Computed properties of CaAuAl6 (P4/mmm)

This crystal was modelled from CaPdAl6 (P4/mmm) by replacing Pd by Au.

How was it computed?
r2SCAN: meta-GGA DFT (our DFT code), gave the structure
HSE06: hybrid DFT (our DFT code), relaxed for itself

Computing times, on virtual CPUs of a shared AMD EPYC server
Method | k-points | One run
r2SCAN (our DFT code) | 10×10×5 | 44 s on 1 CPU
LAK (VASP) | 10×10×5 | not given
HSE06 (our DFT code) | 8×8×4 | 41 s on 4 CPUs
One run is the wall time to compute the 8-atom cell from scratch, at fixed geometry with those k-points, plus any analysis of its bands, orbitals and charges, which differs between methods.

The resistivity is only the part that phonons cause in a perfect, ordered crystal, by the Boltzmann equation with harmonic phonons and no thermal expansion. In tests, half of 74 compounds measured 1.1 to 2 times r2SCAN's value, or 1.2 to 2.1 times PBEsol's, in part from their defects. A quarter measured more, carbides often several times as much, and a few about a third less than was computed. Spin-orbit coupling is left out, and can matter with Au: in tests with Ta, W, Re, Ir and Pt, leaving it out put the resistivity 4 to 36% low. The mean over directions is the inverse of the mean conductivity, and is near a polycrystal's value. HSE06 tends to make a metal's bands too wide and its moments too large, so a GGA is often nearer to measurement.

Where are the atoms?
The crystal is tetragonal (P4/mmm). Its primitive cell in extended XYZ format, in Å:
8
Lattice="4.2498 0 0 0 4.2498 0 0 0 8.7496" pbc="T T T"
Al 2.125 2.125 1.282
Al 2.125 2.125 7.467
Al 0 2.125 2.864
Al 0 2.125 5.886
Al 2.125 0 2.864
Al 2.125 0 5.886
Ca 0 0 0
Au 0 0 4.375

What does the calculation predict?
Property | Method and value
Formation energy (eV/atom) | r2SCAN gives −0.326, HSE06 gives −0.309
Volume per atom (Å³) | r2SCAN gives 19.75, HSE06 gives 19.80
Resistivity from phonons at 300 K (mean over directions), in μΩ cm | r2SCAN gives 11.3
Bulk modulus (GPa) | HSE06 gives 78

It has no band gap in r2SCAN. It has none in HSE06 either. GAM in the program VASP has no result, as it relaxes the crystal to another structure.

What is known of its stability?
At 0 K, r2SCAN finds no imaginary vibration in a supercell of 144 atoms.